HfI2Cl (Ama2)

HfI2Cl was modelled from ZrI2Cl (Ama2) by replacing Zr by Hf.

Structure relaxed by r2SCAN+D3(BJ) in the program VASP. Also run on that structure: optPBE-vdW (VASP). Relaxed separately: rev-vdW-DF2 (VASP).

Computing times, on virtual CPUs of a shared Intel Xeon server
Method | k-points | One run
r2SCAN+D3(BJ) (VASP) | 6×6×6 | not given
r2SCAN+D3(BJ) (GPAW) | 6×6×6 | 4.3 min on 8 CPUs
rev-vdW-DF2 (VASP) | 6×6×6 | not given
optPBE-vdW (VASP) | 6×6×6 | not given
One run is the wall time to compute the 8-atom cell from scratch, at fixed geometry with those k-points, plus any analysis of its bands, orbitals and charges, which differs between methods.

The formation energy's elemental references include the I2 molecule. optPBE-vdW is a nonlocal van der Waals functional whose exchange was fitted to molecular dimers. The density of states is a broadened average over interpolated bands, and can be 20% or more from the value at the Fermi level itself. A review of the runs doubts the band gap and density of states from r2SCAN+D3(BJ) (VASP), as the cell's symmetry or starting geometry may have kept it from a lower structure.

The crystal is orthorhombic (Ama2). Its primitive cell in POSCAR format:
HfI2Cl
1.0
6.2221 0 0
0 3.6392 6.1886
0 -3.6392 6.1886
Cl Hf I
2 2 4
Direct
0.25 0.0177 0.2702
0.75 0.2702 0.0177
0 0 0
0.5 0 0
0.25 0.6614 0.0096
0.75 0.0096 0.6614
0.25 0.3436 0.6807
0.75 0.6807 0.3436

Property | r2SCAN+D3(BJ) | rev-vdW-DF2 | optPBE-vdW
Formation energy (eV/atom) | −1.508 | −1.404 | n/a
Volume per atom (Å³) | 35.03 | 34.07 | n/a
Density of states within 0.4 eV of E_F (states/eV per atom) | 0.44 | 0.50 | 0.52

It has no band gap in r2SCAN+D3(BJ), and the states at the Fermi level are mainly Hf d. With 7×8×8 k-points in place of 6×6×6, r2SCAN+D3(BJ) gives a density of states within 0.4 eV of E_F of 0.30 states/eV per atom.